Relaxed structures: Pb5S4Se

In Pb5S4Se, every Pb atom was replaced by Ge or Sn. Each began in the structure of Pb5S4Se, and the atoms and the lattice relaxed within its symmetry.

Ge5S4Se (I4/mmm), unstable to distortion according to a learned potential, relaxed in r2SCAN:
{"group": "I4/mmm", "cell": {"a": 3.855, "c": 27.405}, "sites": [["Ge", "2a", 0, 0, 0], ["Ge", "4e", 0, 0, 0.1961], ["Ge", "4e", 0, 0, 0.3957], ["S", "4e", 0, 0, 0.1029], ["S", "4e", 0, 0, 0.303], ["Se", "2b", 0, 0, 0.5]]}

Ge5S4Se (I4/mmm), unstable to distortion according to a learned potential, relaxed in PBEsol:
{"group": "I4/mmm", "cell": {"a": 3.811, "c": 26.907}, "sites": [["Ge", "2a", 0, 0, 0], ["Ge", "4e", 0, 0, 0.1993], ["Ge", "4e", 0, 0, 0.3969], ["S", "4e", 0, 0, 0.1014], ["S", "4e", 0, 0, 0.2998], ["Se", "2b", 0, 0, 0.5]]}

Sn5S4Se (I4/mmm), unstable to distortion according to a learned potential, relaxed in r2SCAN:
{"group": "I4/mmm", "cell": {"a": 4.138, "c": 29.254}, "sites": [["S", "4e", 0, 0, 0.1014], ["S", "4e", 0, 0, 0.2999], ["Se", "2b", 0, 0, 0.5], ["Sn", "2a", 0, 0, 0], ["Sn", "4e", 0, 0, 0.1995], ["Sn", "4e", 0, 0, 0.3972]]}

Sn5S4Se (I4/mmm), unstable to distortion according to a learned potential, relaxed in PBEsol:
{"group": "I4/mmm", "cell": {"a": 4.087, "c": 28.908}, "sites": [["S", "4e", 0, 0, 0.1008], ["S", "4e", 0, 0, 0.2993], ["Se", "2b", 0, 0, 0.5], ["Sn", "2a", 0, 0, 0], ["Sn", "4e", 0, 0, 0.1999], ["Sn", "4e", 0, 0, 0.3974]]}

Sn5S4Se (I4/mmm), held on the lattice of Pb5S4Se, relaxed in r2SCAN:
{"group": "I4/mmm", "cell": {"a": 4.257, "c": 30.07}, "sites": [["S", "4e", 0, 0, 0.104], ["S", "4e", 0, 0, 0.3067], ["Se", "2b", 0, 0, 0.5], ["Sn", "2a", 0, 0, 0], ["Sn", "4e", 0, 0, 0.194], ["Sn", "4e", 0, 0, 0.3961]]}

Sn5S4Se (I4/mmm), held on the lattice of Pb5S4Se, relaxed in PBEsol:
{"group": "I4/mmm", "cell": {"a": 4.205, "c": 29.708}, "sites": [["S", "4e", 0, 0, 0.1023], ["S", "4e", 0, 0, 0.3011], ["Se", "2b", 0, 0, 0.5], ["Sn", "2a", 0, 0, 0], ["Sn", "4e", 0, 0, 0.1983], ["Sn", "4e", 0, 0, 0.3964]]}
